PbZn3TeS3 (Pm)

This crystal was derived from CdZn3Se4 (Pmm2; itself made from ZnSe by substitution) by replacing 25% of the Se by Te in an ordered pattern, then replacing Cd by Pb, then replacing Se by S.

The DFT code relaxed the cell in HSE06, with the DFT code's soft PAW datasets, plane waves to 420 eV, Gaussian smearing of 0.02 eV, and energies, forces and stresses corrected to twice the k-points along each axis by r2SCAN's change. A copy was also relaxed with r2SCAN and r2SCAN+SOC.

Computing times, on virtual CPUs of a shared AMD EPYC server
Method | k-points | One run
HSE06 | 4×2×3 | 82 s on 1 CPU
r2SCAN | 6×3×4 | 72 s on 1 CPU
r2SCAN+SOC | 6×3×4 | 75 s on 2 CPUs
r2SCAN50 | 4×2×3 | 3.2 min on 1 CPU
One run is the wall time to compute the 8-atom cell from scratch, at fixed geometry with those k-points, plus any analysis of its bands, orbitals and charges, which differs between methods. Semilocal runs correct the energies, forces and stresses of HSE06 and r2SCAN50 for a coarse k-mesh, and a single run's time leaves them out.

The formation energy's elemental references include the S8 molecule. The HSE06 k-mesh is coarse, which can put its gap about 0.05 eV off.

data_PbZn3TeS3
_symmetry_space_group_name_H-M 'Pm'
_symmetry_Int_Tables_number 6
_cell_length_a 5.978
_cell_length_b 4.089
_cell_length_c 8.143
_cell_angle_alpha 90
_cell_angle_beta 97.13
_cell_angle_gamma 90
loop_
_atom_site_label
_atom_site_fract_x
_atom_site_fract_y
_atom_site_fract_z
Zn1 0.002 0 0.0155
Zn2 0.5085 0.5 0.2348
Zn3 0.5226 0.5 0.7777
Te1 0.2413 0 0.7615
S1 0.3181 0 0.2175
S2 0.7799 0.5 0.0267
S3 0.6821 0.5 0.5254
Pb1 0.9456 0 0.4407

At 0 K, HSE06 finds no imaginary vibration at the zone centre.

Property | Method and value
Band gap (eV) | HSE06 gives 2.06, r2SCAN gives 1.59, r2SCAN+SOC gives 1.41
Formation energy (eV/atom) | HSE06 gives −0.660, r2SCAN gives −0.683, r2SCAN+SOC gives −0.658
Volume per atom (Å³) | HSE06 gives 24.69, r2SCAN gives 24.31, r2SCAN+SOC gives 24.30
Harmonic-mean electron mass (m_e) | r2SCAN gives 0.379, r2SCAN+SOC gives 0.409

In HSE06 the gap is indirect. r2SCAN50 typically makes a semiconductor's gap 2.2 eV too wide. The hybrid r2SCAN50 in a DFT program disagrees on the band gap, giving 4.28 eV.